Trigonal PbSn2SSe2 from first principles

The starting structure is that of PbSn2Se3 (P-3m1), with 1/3 of the Se replaced by S in one ordered arrangement.

We optimised the atoms and lattice with plane-wave r2SCAN in our DFT code, keeping the symmetry. For comparison we relaxed it with PBEsol (our DFT code) and the machine-learned potential MACE-MPA-0.

Computing times, on virtual CPUs of a shared Intel Xeon (Granite Rapids) server
Method | k-points | One run
r2SCAN (our DFT code) | 7×7×3 | 54 s on 1 CPU
r2SCAN (VASP) | 7×7×3 | not given
PBEsol (our DFT code) | 7×7×3 | 36 s on 1 CPU
r2SCAN+rVV10 (VASP) | 7×7×3 | not given
HSE03 (our DFT code) | 4×4×2 | 2.2 min on 1 CPU
MACE-MPA-0 | n/a | under 1 s on 1 CPU
One run is the wall time to compute the 6-atom cell from scratch, at fixed geometry with those k-points, plus any analysis of its bands, orbitals and charges, which differs between methods.

The formation energy's elemental references include the S8 molecule.

data_PbSn2SSe2
_symmetry_space_group_name_H-M 'P3m1'
_symmetry_Int_Tables_number 156
_cell_length_a 4.246
_cell_length_b 4.246
_cell_length_c 10.401
_cell_angle_alpha 90
_cell_angle_beta 90
_cell_angle_gamma 120
loop_
_atom_site_label
_atom_site_fract_x
_atom_site_fract_y
_atom_site_fract_z
S1 0.3333 0.6667 0.8271
Se1 0.6667 0.3333 0.1702
Se2 0 0 0.505
Sn1 0.3333 0.6667 0.3357
Sn2 0.6667 0.3333 0.6714
Pb1 0 0 0.9906

Pb has 3 S at 2.98 and 3 Se at 3.08 Å.

Property | r2SCAN | PBEsol | MACE-MPA-0
Formation energy (eV/atom) | −0.497 | −0.482 | −0.468
Bulk modulus (GPa) | n/a | 57 | 45
Shear modulus (GPa) | n/a | 32 | 19

The polar vibrations of monochalcogenides of Ge, Sn or Pb are sensitive to the pseudopotential, the basis and, with a narrow gap or none, the k-mesh. Under one functional, two programs can differ on them by tens of cm⁻¹, and even on whether the cell is stable, so a difference between methods needn't come from the functional. At 0 K, PBEsol finds no imaginary vibration at the zone centre.